Relaxed structures: BaLu2O4

The amount of Hf in BaLu2O4 was varied, by putting it in place of one Lu atom in cells of 28 and 14 atoms. In each cell the atoms and the lattice relaxed.

BaLu2O4 (Fd-3m), relaxed in r2SCAN+rVV10:
{"group": "Fd-3m", "origin": 2, "cell": {"a": 9.755}, "sites": [["Ba", "8a", 0.125, 0.125, 0.125], ["Lu", "16d", 0, 0, 0.5], ["O", "32e", 0.0213, 0.0213, 0.7287]]}

Hf substituting for Lu in BaLu2O4 (Fd-3m), 12.5% Hf, relaxed in r2SCAN:
{"group": "P2/m", "cell": {"a": 6.885, "b": 6.944, "c": 9.774, "beta": 90.69}, "sites": [["Ba", "2m", 0.2479, 0, 0.874], ["Ba", "2n", 0.2472, 0.5, 0.6232], ["Hf", "1g", 0.5, 0, 0.5], ["Lu", "1b", 0, 0.5, 0], ["Lu", "1c", 0, 0, 0.5], ["Lu", "1e", 0.5, 0.5, 0], ["Lu", "4o", 0.2536, 0.2518, 0.2502], ["O", "2m", 0.0488, 0, 0.2739], ["O", "2m", 0.4679, 0, 0.2842], ["O", "2n", 0.0472, 0.5, 0.2314], ["O", "2n", 0.4607, 0.5, 0.2295], ["O", "4o", 0.2504, 0.2911, 0.0236], ["O", "4o", 0.2651, 0.1987, 0.4841]]}

Hf substituting for Lu in BaLu2O4 (Fd-3m), 12.5% Hf, relaxed in PBEsol:
{"group": "P2/m", "cell": {"a": 6.844, "b": 6.904, "c": 9.713, "beta": 90.69}, "sites": [["Ba", "2m", 0.248, 0, 0.8741], ["Ba", "2n", 0.2471, 0.5, 0.6232], ["Hf", "1g", 0.5, 0, 0.5], ["Lu", "1b", 0, 0.5, 0], ["Lu", "1c", 0, 0, 0.5], ["Lu", "1e", 0.5, 0.5, 0], ["Lu", "4o", 0.2534, 0.2518, 0.2501], ["O", "2m", 0.0481, 0, 0.2733], ["O", "2m", 0.4681, 0, 0.2834], ["O", "2n", 0.0466, 0.5, 0.2318], ["O", "2n", 0.4614, 0.5, 0.2298], ["O", "4o", 0.2503, 0.2905, 0.0231], ["O", "4o", 0.2644, 0.1995, 0.4844]]}

Hf substituting for Lu in BaLu2O4 (Fd-3m), 12.5% Hf, relaxed in r2SCAN+rVV10:
{"group": "P2/m", "cell": {"a": 6.864, "b": 6.922, "c": 9.735, "beta": 90.68}, "sites": [["Ba", "2m", 0.2479, 0, 0.874], ["Ba", "2n", 0.2472, 0.5, 0.6232], ["Hf", "1g", 0.5, 0, 0.5], ["Lu", "1b", 0, 0.5, 0], ["Lu", "1c", 0, 0, 0.5], ["Lu", "1e", 0.5, 0.5, 0], ["Lu", "4o", 0.2535, 0.2517, 0.2502], ["O", "2m", 0.0487, 0, 0.2737], ["O", "2m", 0.4677, 0, 0.2839], ["O", "2n", 0.0471, 0.5, 0.2316], ["O", "2n", 0.4608, 0.5, 0.2297], ["O", "4o", 0.2504, 0.2911, 0.0234], ["O", "4o", 0.2649, 0.1988, 0.4842]]}

Hf substituting for Lu in BaLu2O4 (Fd-3m), 12.5% Hf, relaxed in HSE06:
{"group": "P2/m", "cell": {"a": 6.896, "b": 6.951, "c": 9.799, "beta": 90.63}, "sites": [["Ba", "2m", 0.2475, 0, 0.8738], ["Ba", "2n", 0.248, 0.5, 0.6235], ["Hf", "1g", 0.5, 0, 0.5], ["Lu", "1b", 0, 0.5, 0], ["Lu", "1c", 0, 0, 0.5], ["Lu", "1e", 0.5, 0.5, 0], ["Lu", "4o", 0.2535, 0.2519, 0.2502], ["O", "2m", 0.0481, 0, 0.2739], ["O", "2m", 0.469, 0, 0.2847], ["O", "2n", 0.0463, 0.5, 0.2319], ["O", "2n", 0.461, 0.5, 0.2296], ["O", "4o", 0.2503, 0.2903, 0.0234], ["O", "4o", 0.266, 0.1989, 0.4846]]}

Hf substituting for Lu in BaLu2O4 (Fd-3m), 25% Hf, relaxed in r2SCAN:
{"group": "R-3m", "cell": {"a": 6.943, "c": 16.666}, "sites": [["Ba", "6c", 0, 0, 0.375], ["Hf", "3a", 0, 0, 0], ["Lu", "9d", 0, 0.5, 0.5], ["O", "6c", 0, 0, 0.2272], ["O", "18h", 0.0664, 0.5332, 0.7509]]}

Hf substituting for Lu in BaLu2O4 (Fd-3m), 25% Hf, relaxed in PBEsol:
{"group": "R-3m", "cell": {"a": 6.903, "c": 16.561}, "sites": [["Ba", "6c", 0, 0, 0.3751], ["Hf", "3a", 0, 0, 0], ["Lu", "9d", 0, 0.5, 0.5], ["O", "6c", 0, 0, 0.2277], ["O", "18h", 0.0651, 0.5325, 0.7511]]}

Hf substituting for Lu in BaLu2O4 (Fd-3m), 25% Hf, relaxed in r2SCAN+rVV10:
{"group": "R-3m", "cell": {"a": 6.921, "c": 16.607}, "sites": [["Ba", "6c", 0, 0, 0.3751], ["Hf", "3a", 0, 0, 0], ["Lu", "9d", 0, 0.5, 0.5], ["O", "6c", 0, 0, 0.2273], ["O", "18h", 0.066, 0.533, 0.751]]}
